Crystal record: CsSnSb (P63mc)

The starting structure is a calculated one, made by putting other elements into a structure from the Materials Project or the Crystallography Open Database and relaxing it with the learned potential PET-OMat.

The geometry is from HSE06 (VASP, 450 eV cutoff) under symmetry constraints. Values from r2SCAN (VASP) and the machine-learned potential PET-OMat-S follow a separate relaxation.

Computing times, on virtual CPUs of a shared Intel Xeon server
Method | k-points | One run
HSE06 (VASP) | 4×4×1 | 8.9 min on 1 CPU
r2SCAN (VASP) | 6×6×2 | 2.3 min on 1 CPU
SCAN+rVV10 (VASP) | 6×6×2 | 3.7 min on 1 CPU
HSE12s (VASP) | 4×4×1 | 2.5 min on 2 CPUs
PET-OMat-S | n/a | under 1 s on 1 CPU
One run is the wall time to compute the 6-atom cell from scratch, at fixed geometry with those k-points, plus any analysis of its bands, orbitals and charges, which differs between methods. Semilocal runs correct the energies, forces and stresses of HSE06 (VASP) for a coarse k-mesh, and a single run's time leaves them out.

Spin-orbit coupling is left out of the properties listed below, though the crystal holds Sb. The HSE06 k-mesh is coarse, which can put its gap about 0.05 eV off.

Property | Method and value
Band gap (eV) | HSE06 gives 0.56, r2SCAN gives 0.42
Formation energy (eV/atom) | HSE06 gives −0.375, r2SCAN gives −0.437, PET-OMat-S gives −0.348
Volume per atom (Å³) | HSE06 gives 41.61, r2SCAN gives 41.98, PET-OMat-S gives 43.00
Bulk modulus (GPa) | PET-OMat-S gives 20
Harmonic-mean electron mass (m_e) | r2SCAN gives 0.203
Harmonic-mean hole mass (m_e) | r2SCAN gives 0.26

In GPAW, PBEsol gives a harmonic-mean electron mass of 0.658 m_e (while in VASP it gives 0.728 m_e). PBEsol in the program VASP disagrees on the harmonic-mean electron mass, giving 0.728 m_e. Local-orbital WC in the program SIESTA disagrees on the harmonic-mean electron mass, giving 0.587 m_e.

At 0 K, PBEsol in the program VASP finds no imaginary vibration at the zone centre.

{"space_group": "P63mc (No. 186)", "abc_angstrom": [4.485, 4.485, 14.329], "angles": [90, 90, 120], "sites": [["Sn", "2a", 0, 0, 0.2105], ["Sb", "2b", 0.3333, 0.6667, 0.3065], ["Cs", "2b", 0.3333, 0.6667, 0.0013]]}